Relaxed structures: HfZrO4

One point defect at a time was put into HfZrO4: O vacancy; Hf vacancy; Hf interstitial. The perfect cell has 24 atoms. Its lattice was held, and the atoms relaxed.

A neutral O vacancy in HfZrO4 (I41/a), 24-atom cell, relaxed in LDA (VASP):
23
Lattice="-2.5068 2.5068 -5.0945 2.5068 -2.5068 -5.0945 -5.0136 -5.0136 0" pbc="T T T"
O -3.746 -3.748 -8.69
O -1.239 -1.259 -8.693
Zr -5.082 -2.565 -7.585
Hf -2.514 -0.002 -7.632
O -3.756 -6.263 -6.574
O -1.28 -3.756 -6.605
O -3.758 -1.272 -6.608
O -1.286 -1.137 -6.153
O -3.846 -3.761 -6.144
Zr -2.518 -2.497 -5.11
Hf -5.01 -0.008 -5.091
Hf 0.028 -0.033 -5.059
Zr -2.506 2.499 -5.094
O -6.231 -3.754 -4.098
O -1.181 -3.699 -4.098
O -3.78 -1.255 -4.04
O 1.242 -1.259 -3.955
O -3.749 -3.745 -3.598
O -1.259 -1.24 -3.603
Hf -5.016 -2.505 -2.58
Zr -2.509 -0.001 -2.563
O -3.732 -3.791 -1.051
O -1.197 -1.316 -1.059

A neutral Hf vacancy in HfZrO4 (I41/a), 24-atom cell, spin-polarized, relaxed in r2SCAN (VASP):
23
Lattice="-2.533 2.533 -5.2009 2.533 -2.533 -5.2009 -5.0661 -5.0661 0" pbc="T T T"
O -3.774 -3.774 -8.893
O -1.353 -1.19 -8.886
Zr -5.066 -2.533 -7.669
O -3.822 -6.307 -6.682
O -1.244 -3.825 -6.682
O -3.729 -1.186 -6.741
O -1.337 1.186 -6.741
O -1.135 -1.386 -6.267
O -3.957 -3.659 -6.184
Hf -5.078 -5.044 -5.201
Zr -7.578 -2.529 -5.2
Zr -2.555 -2.537 -5.2
Hf -5.054 -0.022 -5.201
O -3.683 -6.191 -4.152
O -1.384 -3.941 -4.152
O -3.649 -1.112 -4.203
O -1.417 1.112 -4.203
O -3.825 -3.825 -3.692
O -1.18 -1.343 -3.685
Zr -2.533 0 -2.731
Hf 0 -2.533 -2.61
O -1.398 -1.147 -1.066
O -3.642 -3.94 -0.983

A neutral Hf interstitial in HfZrO4 (I41/a), 24-atom cell, relaxed in r2SCAN (VASP):
25
Lattice="-2.533 2.533 -5.2009 2.533 -2.533 -5.2009 -5.0661 -5.0661 0" pbc="T T T"
Zr 0 0 -10.204
O -3.784 -3.815 -8.981
O -1.282 -1.251 -8.981
Hf -2.516 -4.897 -7.798
Zr -4.92 -2.518 -7.801
Zr -0.146 -2.548 -7.801
Hf -2.55 -0.17 -7.798
O -3.853 -6.245 -6.712
O -1.213 1.179 -6.712
O -1.243 -3.851 -6.585
O -3.823 -1.215 -6.585
O -3.746 -3.751 -6.349
O -1.32 -1.315 -6.349
Hf 0 0 -5.428
Zr -2.533 -2.533 -5.063
O -3.865 -6.247 -4.05
O -1.213 -3.851 -4.051
O -3.854 -1.216 -4.051
O -1.201 1.181 -4.05
O -3.754 -3.713 -3.717
O -1.313 -1.353 -3.717
Hf 0 0 -2.588
O -3.831 -3.839 -1.162
O -1.235 -1.227 -1.162
Hf -2.533 -2.533 -0.113

A neutral Hf interstitial in HfZrO4 (I41/a), 24-atom cell, relaxed in LDA (VASP):
25
Lattice="-2.5068 2.5068 -5.0945 2.5068 -2.5068 -5.0945 -5.0136 -5.0136 0" pbc="T T T"
Zr 0 0 -9.986
O -3.706 -3.722 -8.93
O -1.308 -1.291 -8.93
Hf -2.492 -4.845 -7.642
Zr -4.865 -2.489 -7.642
Zr -0.149 -2.525 -7.642
Hf -2.522 -0.168 -7.642
O -3.755 -6.262 -6.397
O -1.258 1.248 -6.397
O -1.268 -3.765 -6.334
O -3.727 -3.744 -6.349
O -1.287 -1.269 -6.349
O -3.745 -1.248 -6.334
Hf 0 0 -5.299
Zr -2.507 -2.507 -4.986
O -1.225 -3.769 -3.86
O -3.789 -1.244 -3.86
O -6.244 -3.773 -3.794
O -3.778 -3.764 -3.807
O -1.236 -1.25 -3.807
O 1.23 -1.241 -3.794
Hf 0 0 -2.537
O -3.767 -3.754 -1.285
O -1.246 -1.26 -1.285
Hf -2.507 -2.507 -0.101
